Cd2As2O5 (P-3m1)

Cd2As2O5 was modelled from Cd2Au2O5 (P-3m1; itself made from Ge2Sb2Te5 by substitution) by replacing Au by As.

Method
Structure relaxed by PBE+D3(BJ) in the program Quantum ESPRESSO.

Computing times, on virtual CPUs of a shared server
Method | k-points | One run
PBE+D3(BJ) (Quantum ESPRESSO) | 10×10×3 | 2.4 min on 8 CPUs
One run is the wall time to compute the 9-atom cell from scratch, at fixed geometry with those k-points, plus any analysis of its bands, orbitals and charges, which differs between methods.

A machine-learned potential finds that this structure, once disturbed, distorts and gains at least 184 meV per atom.

Structure
{"space_group": "P-3m1 (No. 164)", "abc_angstrom": [3.273, 3.273, 12.766], "angles": [90, 90, 120], "sites": [["O", "1a", 0, 0, 0], ["O", "2d", 0.3333, 0.6667, 0.2173], ["O", "2d", 0.6667, 0.3333, 0.4006], ["Cd", "2d", 0.6667, 0.3333, 0.1094], ["As", "2c", 0, 0, 0.3326]]}

Cd has 6 O at 2.34 to 2.35 Å; As has 6 O at 2.08 to 2.40 Å.

Properties
Method | Formation energy (eV/atom) | Volume per atom (Å³)
PBE+D3(BJ) | −0.814 | 13.16

It has no band gap in PBE+D3(BJ).